Computed properties of Pb3Si3Sb8 (Pm)

Pb3Si3Sb8 was modelled from Ge3Si3N8 (Pm; itself made from Si3N4 by substitution) by replacing Ge by Pb, then replacing N by Sb.

PBE: plane-wave DFT (VASP), gave the structure
PET-MAD-S 1.6: machine-learned potential, relaxed for itself

Computing times, on virtual CPUs of a shared server
Method | k-points | One run
PBE (VASP) | 4×8×4 | 2.7 min on 12 CPUs
r2SCAN (VASP) | 4×8×4 | 4.8 min on 12 CPUs
PET-MAD-S 1.6 | n/a | under 1 s on 1 CPU
One run is the wall time to compute the 14-atom cell from scratch, at fixed geometry with those k-points, plus any analysis of its bands, orbitals and charges, which differs between methods.

An atom moved by 2.2 Å as the cell relaxed, so its bonds may not be those that it was built with. The cell's proportions changed by 35% as it relaxed. A machine-learned potential finds that this structure, once disturbed, distorts and gains at least 56 meV per atom. The density of states is a broadened average over interpolated bands, and can be 20% or more from the value at the Fermi level itself.

The crystal is monoclinic, Pm (No. 6), with a = 10.521 Å, b = 3.928 Å, c = 12.082 Å, β = 110.2°. Its sites are Sb 1a (0.6228, 0, 0.1586), 1b (0.3456, 1/2, 0.6743), 1a (0.7673, 0, 0.8199), 1b (0.9720, 1/2, 0.5600), 1b (0.4959, 1/2, 0.9840), 1a (0.1762, 0, 0.0495), 1b (0.4627, 1/2, 0.3756), 1a (0.0699, 0, 0.3935); Si 1b (0.6019, 1/2, 0.8114), 1a (0.4050, 0, 0.2218), 1b (0.2508, 1/2, 0.4444); Pb 1a (0.7392, 0, 0.5513), 1b (0.1672, 1/2, 0.8430), 1a (0.9234, 0, 0.1126).

Formation energy (eV/atom): PBE gives 0.220, PET-MAD-S 1.6 gives 0.233
Volume per atom (Å³): PBE gives 33.47, PET-MAD-S 1.6 gives 32.75
Density of states within 0.4 eV of E_F (states/eV per atom): PBE gives 0.40

It has no band gap in PBE, and the states at the Fermi level are mainly Sb p and Pb p. Local-orbital optB88-vdW in the program SIESTA has no result, as its relaxation didn't settle in 14 steps.

At 0 K, PET-MAD-S 1.6 finds it unstable, with imaginary vibration at the zone centre (down to 26i cm⁻¹). In PBE it is unstable against its elements.